Relaxed structures: Si3Ge2Sn

Films of Si3Ge2Sn with (11-20) faces were cut to different thicknesses. Hydrogen caps every broken bond. Indices refer to the conventional cell of the ordered crystal (P3m1). The in-plane lattice was held at the bulk's, and all atoms relaxed.

Si3Ge2Sn (P3m1), relaxed in PBE (GPAW):
{"group": "P3m1", "cell": {"a": 4.063, "c": 10.024}, "sites": [["Ge", "1b", "1/3", "2/3", 0.5172], ["Ge", "1c", "2/3", "1/3", 0.835], ["Si", "1a", 0, 0, 0.15], ["Si", "1b", "1/3", "2/3", 0.7577], ["Si", "1c", "2/3", "1/3", 0.0786], ["Sn", "1a", 0, 0, 0.4114]]}

The (11-20) surface of Si3Ge2Sn (P3m1), 4.1 Å film, hydrogen-capped, relaxed in PBE (GPAW):
24
Lattice="10.0241 0 0 0 7.0381 0 0 0 17.7938" pbc="T T F"
H 5.356 6.84 6.413
H 5.362 2.63 6.6
H 2.126 0.441 6.71
H 1.913 4.083 6.658
H 9.021 5.342 6.692
H 8.765 1.813 6.763
Ge 4.874 3.482 7.819
Sn 5.863 5.915 7.786
Si 2.47 3.453 7.906
Si 9.249 1.143 8.023
Ge 1.644 1.183 8.003
Si 8.463 5.946 7.954
Si 8.463 2.427 9.84
Ge 1.644 4.703 9.791
Si 9.249 4.663 9.771
Si 2.47 6.972 9.888
Sn 5.863 2.396 10.007
Ge 4.874 7.001 9.975
H 8.765 5.332 11.031
H 1.913 0.564 11.136
H 9.021 1.823 11.101
H 2.126 3.96 11.083
H 5.362 6.149 11.193
H 5.356 3.321 11.381

The (11-20) surface of Si3Ge2Sn (P3m1), 6.1 Å film, hydrogen-capped, relaxed in PBE (GPAW):
30
Lattice="10.0241 0 0 0 7.0381 0 0 0 19.8255" pbc="T T F"
H 5.485 6.862 6.354
H 5.249 2.616 6.504
H 2.116 0.49 6.69
H 1.818 4.136 6.739
H 8.737 1.763 6.783
H 9.12 5.307 6.788
Ge 4.837 3.498 7.732
Sn 5.913 5.889 7.725
Ge 1.639 1.193 8.007
Si 2.433 3.486 7.951
Si 8.509 5.91 8.027
Si 9.241 1.139 8.059
Sn 5.828 2.388 9.913
Si 8.454 2.39 9.913
Ge 1.673 4.698 9.913
Si 9.246 4.667 9.913
Si 2.489 7.007 9.913
Ge 4.906 6.969 9.913
Si 9.241 1.139 11.767
Ge 1.639 1.193 11.818
Si 8.509 5.91 11.798
Si 2.433 3.486 11.875
Ge 4.837 3.498 12.094
Sn 5.913 5.889 12.101
H 8.737 1.763 13.042
H 9.12 5.307 13.037
H 2.116 0.49 13.136
H 1.818 4.136 13.086
H 5.249 2.616 13.321
H 5.485 6.862 13.472

The (11-20) surface of Si3Ge2Sn (P3m1), 8.1 Å film, hydrogen-capped, relaxed in PBE (GPAW):
36
Lattice="10.0241 0 0 0 7.0381 0 0 0 21.8572" pbc="T T F"
H 5.562 6.846 6.267
H 5.193 2.612 6.447
H 2.119 0.491 6.716
H 8.696 1.771 6.841
H 1.796 4.145 6.761
H 9.159 5.305 6.838
Ge 4.83 3.5 7.688
Sn 5.923 5.881 7.663
Ge 1.626 1.204 8.024
Si 2.426 3.497 7.967
Si 9.238 1.137 8.098
Si 8.512 5.902 8.063
Ge 4.885 6.987 9.824
Sn 5.855 2.376 9.85
Ge 1.674 4.698 9.946
Si 2.471 7.023 9.933
Si 8.479 2.373 9.971
Si 9.239 4.676 9.969
Ge 1.674 1.179 11.911
Si 9.239 1.157 11.889
Si 2.471 3.504 11.924
Si 8.479 5.893 11.886
Ge 4.885 3.468 12.033
Sn 5.855 5.895 12.007
Si 8.512 2.383 13.795
Ge 1.626 4.723 13.833
Si 9.238 4.656 13.76
Si 2.426 7.016 13.89
Sn 5.923 2.362 14.194
Ge 4.83 7.019 14.169
H 9.159 1.786 15.019
H 8.696 5.29 15.016
H 1.796 0.626 15.096
H 2.119 4.01 15.141
H 5.193 6.131 15.41
H 5.562 3.327 15.591
